Relaxed structures: LaTaTe

Hydrostatic pressure was applied to LaTaTe. The atoms and the lattice relaxed at each pressure.

LaTaTe (P4/nmm), unstable to distortion according to a learned potential, relaxed in PBE (VASP):
{"group": "P4/nmm", "origin": 2, "cell": {"a": 4.007, "c": 11.068}, "sites": [["La", "2c", 0.25, 0.25, 0.7325], ["Ta", "2a", 0.25, 0.75, 0], ["Te", "2c", 0.25, 0.25, 0.3946]]}

LaTaTe (P4/nmm), at 2 GPa, relaxed in PBE (VASP):
{"group": "P4/nmm", "origin": 2, "cell": {"a": 3.987, "c": 10.757}, "sites": [["La", "2c", 0.25, 0.25, 0.7324], ["Ta", "2a", 0.25, 0.75, 0], ["Te", "2c", 0.25, 0.25, 0.3971]]}

LaTaTe (P4/nmm), at 4 GPa, relaxed in PBE (VASP):
{"group": "P4/nmm", "origin": 2, "cell": {"a": 3.963, "c": 10.558}, "sites": [["La", "2c", 0.25, 0.25, 0.7332], ["Ta", "2a", 0.25, 0.75, 0], ["Te", "2c", 0.25, 0.25, 0.3984]]}

LaTaTe (P4/nmm), at 4 GPa, relaxed in r2SCAN (VASP):
{"group": "P4/nmm", "origin": 2, "cell": {"a": 3.941, "c": 10.858}, "sites": [["La", "2c", 0.25, 0.25, 0.7303], ["Ta", "2a", 0.25, 0.75, 0], ["Te", "2c", 0.25, 0.25, 0.3977]]}

LaTaTe (P4/nmm), at 8 GPa, relaxed in PBE (VASP):
{"group": "P4/nmm", "origin": 2, "cell": {"a": 3.913, "c": 10.291}, "sites": [["La", "2c", 0.25, 0.25, 0.7345], ["Ta", "2a", 0.25, 0.75, 0], ["Te", "2c", 0.25, 0.25, 0.4007]]}

LaTaTe (P4/nmm), at 8 GPa, relaxed in r2SCAN (VASP):
{"group": "P4/nmm", "origin": 2, "cell": {"a": 3.91, "c": 10.421}, "sites": [["La", "2c", 0.25, 0.25, 0.7327], ["Ta", "2a", 0.25, 0.75, 0], ["Te", "2c", 0.25, 0.25, 0.399]]}
